Relaxed structures from a DFT study of C on Hf's site in HfZrO4 (Cmmm)

They can include metastable forms and reference structures, such as a clean host or a free molecule. Learned potentials proposed many of the starting structures, and made any amorphous part.

A periodic cell (CHf11O48Zr12, charge -1, net moment 1 μB), relaxed in DD-RSH-CAM:
72
Lattice="6.855 -6.8707 0 -6.855 -6.8707 0 0 0 -9.7154" pbc="T T T"
C -0.637 -13.028 -9.714
O -0.279 -12.434 -8.518
Zr -0.01 -10.261 -8.122
O -3.417 -8.985 -8.068
O 3.491 -8.955 -8.094
O 0.046 -8.223 -8.089
Zr -3.424 -6.868 -8.146
Zr 3.452 -6.845 -8.062
O 0.057 -5.601 -8.086
O -3.39 -4.743 -8.106
O 3.436 -4.749 -8.104
Zr 0.01 -3.42 -8.096
O 0 -1.51 -7.79
O 1.333 -10.399 -6.53
O -1.304 -10.347 -6.485
Hf 0.003 -6.89 -6.464
O 2.151 -6.865 -6.489
O -4.748 -6.808 -6.507
O 4.784 -6.836 -6.475
Hf -3.396 -3.452 -6.484
Hf 3.431 -3.443 -6.473
Hf 0.025 -0.059 -6.531
O -2.058 -6.881 -6.431
O -1.334 -3.544 -6.437
O 1.366 -3.528 -6.445
O 0.014 -12.421 -4.859
Zr 0.031 -10.392 -4.857
O -3.438 -8.978 -4.858
O 3.433 -8.981 -4.858
O 0.074 -8.245 -4.858
Zr -3.414 -6.863 -4.858
Zr 3.462 -6.869 -4.858
O 0.053 -5.584 -4.858
O -3.444 -4.759 -4.858
O 3.475 -4.775 -4.858
Zr 0.026 -3.467 -4.859
O 0.02 -1.316 -4.86
O -2.058 -6.881 -3.285
Hf 0.003 -6.89 -3.251
O -1.334 -3.543 -3.28
O 1.366 -3.527 -3.272
O 1.333 -10.4 -3.185
O -1.305 -10.349 -3.23
O 2.152 -6.864 -3.226
O -4.748 -6.808 -3.21
O 4.785 -6.836 -3.241
Hf -3.396 -3.453 -3.233
Hf 3.431 -3.444 -3.242
Hf 0.026 -0.064 -3.194
O -0.001 -1.509 -1.927
Zr 3.454 -6.846 -1.653
Zr -0.011 -10.263 -1.593
O -3.417 -8.984 -1.649
O 3.491 -8.956 -1.622
O 0.046 -8.225 -1.627
Zr -3.424 -6.868 -1.57
O 0.058 -5.6 -1.631
O -3.391 -4.744 -1.61
O 3.436 -4.749 -1.612
Zr 0.011 -3.419 -1.622
O -0.279 -12.431 -1.189
Hf -3.443 -10.27 -0.001
O 1.344 -10.279 0.001
O -1.348 -10.167 0.001
O -4.548 -6.871 0
O -1.988 -6.887 0
Hf 0.047 -6.852 -0.002
O 2.202 -6.911 -0.001
O 4.907 -6.608 0.001
O -1.318 -3.47 -0.001
O 1.343 -3.453 -0.001
Hf -3.402 -3.428 0

A periodic cell (CHf11O48Zr12, charge -2), relaxed in DD-RSH-CAM:
72
Lattice="6.855 -6.8707 0 -6.855 -6.8707 0 0 0 -9.7154" pbc="T T T"
O -1.342 -10.287 -9.676
O 1.344 -10.254 -9.714
Hf 3.449 -10.272 -9.708
O -2.17 -6.887 -9.689
O 2.02 -6.869 -9.705
O 4.593 -6.864 -9.7
O -1.338 -3.451 -9.702
O 1.331 -3.471 -9.701
Hf 3.412 -3.449 -9.702
C -5.425 -6.261 -8.688
O 0.376 -12.501 -8.352
Zr 0.022 -10.191 -8.117
O -3.503 -8.967 -8.085
O 3.417 -8.987 -8.067
O -0.022 -8.206 -8.081
Zr 3.454 -6.872 -8.134
O -0.04 -5.581 -8.077
O -3.419 -4.757 -8.097
O 3.408 -4.752 -8.084
Zr -0.001 -3.413 -8.081
Zr -3.441 -6.883 -7.994
O 0.014 -1.507 -7.804
O -1.33 -10.366 -6.539
O 1.321 -10.32 -6.489
O 4.765 -6.824 -6.489
Hf -3.42 -3.454 -6.465
Hf 3.401 -3.458 -6.457
O -2.116 -6.851 -6.434
O 2.076 -6.865 -6.436
Hf 0.018 -6.844 -6.444
O 1.344 -3.552 -6.423
O -1.359 -3.533 -6.441
Hf 0.011 -0.134 -6.413
O -4.766 -6.933 -6.249
O -0.031 -12.409 -4.873
Zr -0.026 -10.373 -4.851
O -3.413 -8.988 -4.851
O 3.45 -8.974 -4.872
O -0.045 -8.212 -4.876
O -0.047 -1.37 -4.856
Zr -3.419 -6.867 -4.805
Zr 3.44 -6.866 -4.849
O -0.042 -5.574 -4.83
O -3.454 -4.758 -4.831
O 3.462 -4.759 -4.837
Zr -0.024 -3.467 -4.833
O -1.363 -10.207 -3.262
O 1.331 -10.227 -3.275
O 2.08 -6.88 -3.265
O 1.341 -3.519 -3.265
Hf -3.44 -10.288 -3.228
Hf 3.415 -10.282 -3.235
O -4.749 -6.864 -3.208
Hf 0.034 -6.922 -3.217
O 4.724 -6.883 -3.233
O -1.361 -3.507 -3.25
O -2.11 -6.876 -3.147
Hf 6.835 -6.864 -3.123
O -0.077 -12.235 -1.893
O 0.007 -1.478 -1.858
Zr -0.014 -10.346 -1.622
O -3.494 -8.951 -1.575
O 3.429 -8.976 -1.615
O -0.031 -8.18 -1.599
Zr 3.47 -6.859 -1.564
Zr -3.42 -6.839 -1.631
O -0.025 -5.57 -1.629
O -3.432 -4.741 -1.61
O 3.433 -4.736 -1.613
Zr -0.002 -3.373 -1.614
O -5.023 -6.485 -0.147
Hf -0.03 -6.821 -0.019

A periodic cell (CHf11O48Zr12, charge +1, net moment 1 μB), relaxed in DD-RSH-CAM:
72
Lattice="6.855 -6.8707 0 -6.855 -6.8707 0 0 0 -9.7154" pbc="T T T"
C 0.798 -12.826 -9.706
O -1.341 -10.273 -9.709
Hf 3.443 -10.26 -9.713
O 1.337 -10.188 -9.706
Hf -0.019 -6.859 -9.693
O -4.978 -6.648 -9.707
Hf 3.402 -3.444 -9.712
O 0.295 -12.479 -8.575
Zr -0.006 -10.195 -8.111
O -3.485 -8.963 -8.096
O 3.425 -8.994 -8.063
O -0.048 -8.201 -8.074
Zr 3.457 -6.877 -8.147
O -0.056 -5.594 -8.094
O -3.444 -4.773 -8.12
O 3.402 -4.754 -8.102
Zr -0.005 -3.418 -8.097
Zr -3.372 -6.865 -8.022
O 0.004 -1.49 -7.868
Hf -0.007 -0.08 -6.591
O -1.328 -10.393 -6.52
O 1.296 -10.353 -6.493
O -2.122 -6.87 -6.466
O -4.773 -6.843 -6.49
Hf 0.035 -6.838 -6.458
O 4.78 -6.807 -6.509
Hf -3.434 -3.463 -6.475
Hf 3.393 -3.468 -6.477
O 2.079 -6.878 -6.43
O -1.359 -3.526 -6.447
O 1.325 -3.539 -6.439
O 0.006 -12.424 -4.876
Zr -0.025 -10.353 -4.862
O -3.431 -8.984 -4.859
O 3.436 -8.989 -4.859
O -0.048 -8.237 -4.871
Zr -3.475 -6.879 -4.864
Zr 3.428 -6.876 -4.868
Zr -0.033 -3.482 -4.87
O -0.009 -1.301 -4.9
O -0.032 -5.574 -4.829
O -3.474 -4.788 -4.847
O 3.44 -4.77 -4.842
Hf -0.013 -0.016 -3.374
Hf 0.034 -6.933 -3.271
O 2.077 -6.895 -3.285
O -1.328 -10.399 -3.189
O 1.295 -10.36 -3.219
Hf 3.414 -10.318 -3.238
O -4.796 -6.879 -3.225
O -2.13 -6.884 -3.24
O 4.805 -6.847 -3.199
O -1.35 -3.489 -3.242
O 1.311 -3.467 -3.243
Hf 3.403 -3.448 -3.233
O 0.078 -1.44 -1.809
Zr -3.381 -6.861 -1.683
Zr -0.004 -10.213 -1.591
O -3.481 -8.957 -1.609
O 3.413 -8.989 -1.647
O -0.046 -8.22 -1.621
Zr 3.442 -6.87 -1.569
O -0.05 -5.612 -1.638
O -3.449 -4.772 -1.601
O 3.395 -4.751 -1.621
Zr -0.012 -3.585 -1.617
O 0.293 -12.455 -1.101
O -2.187 -6.902 -0.004
O 2.006 -6.888 -0.002
O 4.59 -6.895 -0.007
O -1.331 -3.453 -0.028
O 1.31 -3.502 -0.017

A periodic cell (CHf11O48Zr12, charge +2), relaxed in r2SCAN:
72
Lattice="6.855 -6.8707 0 -6.855 -6.8707 0 0 0 -9.7154" pbc="T T T"
O -1.342 -10.338 -9.657
O 1.32 -10.34 -9.683
Hf 3.42 -10.308 -9.696
O -2.123 -6.846 -9.711
O 2.156 -6.841 -9.704
O -4.947 -6.748 -9.656
O -1.36 -3.465 -9.7
O 1.33 -3.416 -9.691
Hf 3.407 -3.424 -9.695
O -6.328 -6.453 -9.288
Zr 0.002 -10.067 -8.093
O -3.433 -8.97 -8.062
O 3.465 -8.965 -8.075
O 0.003 -8.126 -8.082
Zr 3.47 -6.864 -8.055
O -0.011 -5.569 -8.074
O -3.418 -4.757 -8.088
O 3.436 -4.768 -8.11
Zr -0.019 -3.419 -8.054
Zr -3.384 -6.856 -8.044
O -0.171 -1.509 -7.773
O -1.326 -10.405 -6.511
O 1.324 -10.408 -6.518
O 2.123 -6.857 -6.531
O -4.799 -6.789 -6.499
O 4.81 -6.723 -6.473
Hf -3.414 -3.465 -6.454
Hf 3.416 -3.462 -6.459
O -2.076 -6.845 -6.446
Hf 0.013 -6.799 -6.431
O -1.365 -3.586 -6.376
O 1.353 -3.53 -6.416
Hf 0.01 -0.17 -6.447
Zr 0.002 -10.355 -4.852
O -3.417 -8.961 -4.878
O 3.386 -8.963 -4.879
O 0.018 -8.21 -4.87
O -0.001 -1.351 -4.868
O -0.001 -12.445 -4.801
Zr -3.45 -6.847 -4.845
Zr 3.435 -6.844 -4.848
O 0.033 -5.581 -4.776
O -3.449 -4.748 -4.795
O 3.393 -4.742 -4.795
Zr 0.003 -3.503 -4.811
O 4.768 -6.93 -3.266
Hf -0.001 -0.023 -3.303
O -1.348 -10.279 -3.225
O 1.319 -10.326 -3.191
Hf 3.414 -10.251 -3.214
Hf -3.439 -10.248 -3.216
Hf -0.009 -6.953 -3.216
O -4.797 -6.901 -3.223
O -2.109 -6.872 -3.205
O 2.087 -6.882 -3.217
O -1.348 -3.337 -3.187
O 1.325 -3.292 -3.163
Zr 3.424 -6.835 -1.657
O -0.204 -12.516 -1.603
Zr -0.036 -10.308 -1.586
O -3.424 -8.941 -1.568
O 3.422 -8.945 -1.567
O -0.007 -8.197 -1.551
Zr -3.445 -6.835 -1.629
O 0.009 -5.512 -1.633
O -3.439 -4.737 -1.623
O 3.422 -4.732 -1.621
Zr -0.024 -3.412 -1.552
O -0.086 -1.021 -1.389
C 6.443 -6.733 -0.676
O 5.172 -6.732 -0.165
Hf 0.018 -6.766 -0.005
